Monoclinic Ba2SrTi3O9 from first principles

The starting structure is that of BaTiO3 (Amm2), with 1/3 of the Ba replaced by Sr in one ordered arrangement.

Method
Structure relaxed by PBE in the program Quantum ESPRESSO. Relaxed separately: the machine-learned potential MACE-MPA-0.

Computing times, on virtual CPUs of a shared server
Method | k-points | One run
PBE (Quantum ESPRESSO) | 7×7×2 | 1.8 min on 8 CPUs
SCAN (VASP) | 7×7×2 | not given
HSE06 (VASP) | 4×4×1 | not given
MACE-MPA-0 | n/a | under 1 s on 1 CPU
One run is the wall time to compute the 15-atom cell from scratch, at fixed geometry with those k-points, plus any analysis of its bands, orbitals and charges, which differs between methods.

Properties
Property | Method and value
Formation energy (eV/atom) | PBE gives −3.115, MACE-MPA-0 gives −3.252

Experiment
A sample of this composition has been made, with a cell that fits P4mm (Berenov et al., 2016).

Stability
At 0 K, MACE-MPA-0 finds it unstable, with imaginary vibration at the zone centre (down to 88i cm⁻¹).

Structure
The crystal is monoclinic (Pm). Its primitive cell in fractional coordinates:
a, b, c = 4.062, 3.962, 12.193 Å; α, β, γ = 90°, 90.46°, 90°
O 0.9756 0.5 0.8292
O 0.4794 0.5 0.6714
O 0.4809 0 0.8322
O 0.9788 0.5 0.5118
O 0.4922 0.5 0.3453
O 0.4861 0 0.512
O 0.9771 0.5 0.1701
O 0.4908 0.5 0.0067
O 0.4849 0 0.1717
Ti 0.5192 0.5 0.8208
Ti 0.5234 0.5 0.4987
Ti 0.5205 0.5 0.1591
Sr 0.0198 0 0.6619
Ba 0.0043 0 0.9952
Ba 0.0067 0 0.3339